Ti4Pt3NiGe4 (R3m)

The starting structure is that of TiPtGe (F-43m), with 1/4 of the Pt replaced by Ni in one ordered arrangement.

How was it computed?
r2SCAN: meta-GGA DFT (VASP), gave the structure
mBJ: DFT with a model potential (VASP), at the r2SCAN geometry
PBEsol: plane-wave DFT (VASP), relaxed for itself
PET-OMat-S: machine-learned potential, relaxed for itself

Computing times, on virtual CPUs of a shared Intel Xeon server
Method | k-points | One run
r2SCAN (VASP) | 7×7×7 | 3.4 min on 16 CPUs
PBEsol (VASP) | 7×7×7 | 3.2 min on 4 CPUs
mBJ (VASP) | 7×7×7 | 29 min on 2 CPUs
PET-OMat-S | n/a | under 1 s on 1 CPU
One run is the wall time to compute the 12-atom cell from scratch, at fixed geometry with those k-points, plus any analysis of its bands, orbitals and charges, which differs between methods.

The properties listed below are for a state with no moment on Ni. Spin-orbit coupling is left out of the properties listed below, though the crystal holds Pt.

Where are the atoms?
The crystal is trigonal (R3m). Its primitive cell in extended XYZ format, in Å:
12
Lattice="4.1537 0 0 2.0768 3.5972 0 0 -2.3981 13.5773" pbc="T T T"
Ti 4.154 0 0.125
Ti 2.077 1.199 3.296
Ti 4.154 2.398 6.753
Ti 4.154 0 10.221
Ni 4.154 0 2.539
Ge 4.154 2.398 1.808
Ge 4.154 0 4.947
Ge 2.077 1.199 8.45
Ge 2.077 -1.199 11.92
Pt 2.077 1.199 5.871
Pt 2.077 -1.199 9.336
Pt 4.154 0 12.802

What does the calculation predict?
Property | r2SCAN | mBJ | PBEsol | PET-OMat-S
Band gap (eV) | 0.92 | 0.89 | 0.83 | n/a
Formation energy (eV/atom) | −0.909 | n/a | −0.841 | −0.812
Volume per atom (Å³) | 16.91 | n/a | 16.64 | 17.26
Bulk modulus (GPa) | n/a | n/a | n/a | 148
Harmonic-mean electron mass (m_e) | 2.240 | n/a | 2.132 | n/a
Harmonic-mean hole mass (m_e) | 0.74 | 0.81 | 0.80 | n/a

In r2SCAN the gap is indirect; the valence edge is mainly Ti d.

What is known of its stability?
At 0 K, PET-OMat-S finds no imaginary vibration in a supercell of 48 atoms.